Li2ZnSnSeTe3 (Cm)

This crystal was modelled from Ag2HgSnSeTe3 (Cm) by replacing Ag by Au, then replacing Hg by Zn, then replacing Au by Li.

How was it computed?
Our DFT code relaxed the cell in r2SCAN, with our DFT code's soft PAW datasets, plane waves to 500 eV, Gaussian smearing of 0.1 eV. A copy was also relaxed with the hybrid HSE06 (our DFT code) and PBEsol (our DFT code).

Computing times, on virtual CPUs of a shared AMD EPYC server
Method | k-points | One run
r2SCAN (our DFT code) | 7×7×6 | 2.6 min on 2 CPUs
PBEsol (our DFT code) | 7×7×6 | 2.3 min on 1 CPU
HSE06 (our DFT code) | 7×7×6 | 1.9 min on 8 CPUs
HISS (our DFT code) | 7×7×6 | 2 min on 8 CPUs
One run is the wall time to compute the 8-atom cell from scratch, at fixed geometry with those k-points, plus any analysis of its bands, orbitals and charges, which differs between methods.

Spin-orbit coupling is left out of the properties listed below, though the crystal holds Te.

Where are the atoms?
The crystal is monoclinic (Cm). Its primitive cell in JSON:
{"lattice_angstrom": [[4.2471, -4.333, -0.0035], [4.2471, 4.333, -0.0035], [-4.2127, 0.0, 6.3903]], "species": ["Se", "Li", "Li", "Sn", "Te", "Te", "Te", "Zn"], "fractional": [[0.1326, 0.1326, 0.2506], [0.7755, 0.2334, 0.0061], [0.2334, 0.7755, 0.0061], [0.0021, 0.0021, 0.486], [0.6099, 0.6099, 0.2255], [0.86, 0.379, 0.7373], [0.379, 0.86, 0.7373], [0.4833, 0.4833, 0.4785]]}

What is known of its stability?
At 0 K, r2SCAN finds no imaginary vibration at the zone centre.

What does the calculation predict?
Band gap (eV): r2SCAN gives 0.80, HSE06 gives 1.29, PBEsol gives 0.40
Formation energy (eV/atom): r2SCAN gives −0.724, HSE06 gives −0.729, PBEsol gives −0.565
Volume per atom (Å³): r2SCAN gives 29.38, HSE06 gives 29.39, PBEsol gives 28.56
Bulk modulus (GPa): PBEsol gives 31

In r2SCAN the gap is indirect; the valence edge is mainly Te p; the conduction edge is mainly Te p and Sn s. VdW-DF2 in the program VASP disagrees on the volume per atom, giving 32.06 Å³.